Relaxed structures: Ca2N

Biaxial strain was applied to Ca2N in the (0001) plane. Positive strain is tensile. The atoms and the rest of the lattice relaxed, so that the only stress is the imposed one.

Ca2N (R-3m), relaxed in revPBE (SIESTA):
{"group": "R-3m", "cell": {"a": 3.622, "c": 19.218}, "sites": [["Ca", "6c", 0, 0, 0.2676], ["N", "3a", 0, 0, 0]]}

Ca2N (R-3m), -1.5% biaxial strain in the (0001) plane, relaxed in PBEsol (our DFT code):
{"group": "R-3m", "cell": {"a": 3.504, "c": 19.092}, "sites": [["Ca", "6c", 0, 0, 0.2676], ["N", "3a", 0, 0, 0]]}

Ca2N (R-3m), -1.5% biaxial strain in the (0001) plane, relaxed in revPBE (SIESTA):
{"group": "R-3m", "cell": {"a": 3.568, "c": 19.289}, "sites": [["Ca", "6c", 0, 0, 0.2673], ["N", "3a", 0, 0, 0]]}

Ca2N (R-3m), -0.75% biaxial strain in the (0001) plane, relaxed in PBEsol (our DFT code):
{"group": "R-3m", "cell": {"a": 3.531, "c": 19.064}, "sites": [["Ca", "6c", 0, 0, 0.2678], ["N", "3a", 0, 0, 0]]}

Ca2N (R-3m), -0.75% biaxial strain in the (0001) plane, relaxed in revPBE (SIESTA):
{"group": "R-3m", "cell": {"a": 3.595, "c": 19.246}, "sites": [["Ca", "6c", 0, 0, 0.2674], ["N", "3a", 0, 0, 0]]}

Ca2N (R-3m), +0.75% biaxial strain in the (0001) plane, relaxed in PBEsol (our DFT code):
{"group": "R-3m", "cell": {"a": 3.584, "c": 19.003}, "sites": [["Ca", "6c", 0, 0, 0.2682], ["N", "3a", 0, 0, 0]]}

Ca2N (R-3m), +0.75% biaxial strain in the (0001) plane, relaxed in revPBE (SIESTA):
{"group": "R-3m", "cell": {"a": 3.65, "c": 19.162}, "sites": [["Ca", "6c", 0, 0, 0.2677], ["N", "3a", 0, 0, 0]]}

Ca2N (R-3m), +1.5% biaxial strain in the (0001) plane, relaxed in PBEsol (our DFT code):
{"group": "R-3m", "cell": {"a": 3.611, "c": 18.971}, "sites": [["Ca", "6c", 0, 0, 0.2684], ["N", "3a", 0, 0, 0]]}

Ca2N (R-3m), +1.5% biaxial strain in the (0001) plane, relaxed in r2SCAN (our DFT code):
{"group": "R-3m", "cell": {"a": 3.645, "c": 19.254}, "sites": [["Ca", "6c", 0, 0, 0.2692], ["N", "3a", 0, 0, 0]]}

Ca2N (R-3m), +1.5% biaxial strain in the (0001) plane, relaxed in revPBE (SIESTA):
{"group": "R-3m", "cell": {"a": 3.677, "c": 19.117}, "sites": [["Ca", "6c", 0, 0, 0.2678], ["N", "3a", 0, 0, 0]]}

Ca2N (R-3m), +1.5% biaxial strain in the (0001) plane, other dimensions held, relaxed in PBEsol (our DFT code):
{"group": "R-3m", "cell": {"a": 3.611, "c": 19.034}, "sites": [["Ca", "6c", 0, 0, 0.2685], ["N", "3a", 0, 0, 0]]}

Ca2N (R-3m), +1.5% biaxial strain in the (0001) plane, other dimensions held, relaxed in revPBE (SIESTA):
{"group": "R-3m", "cell": {"a": 3.677, "c": 19.207}, "sites": [["Ca", "6c", 0, 0, 0.268], ["N", "3a", 0, 0, 0]]}
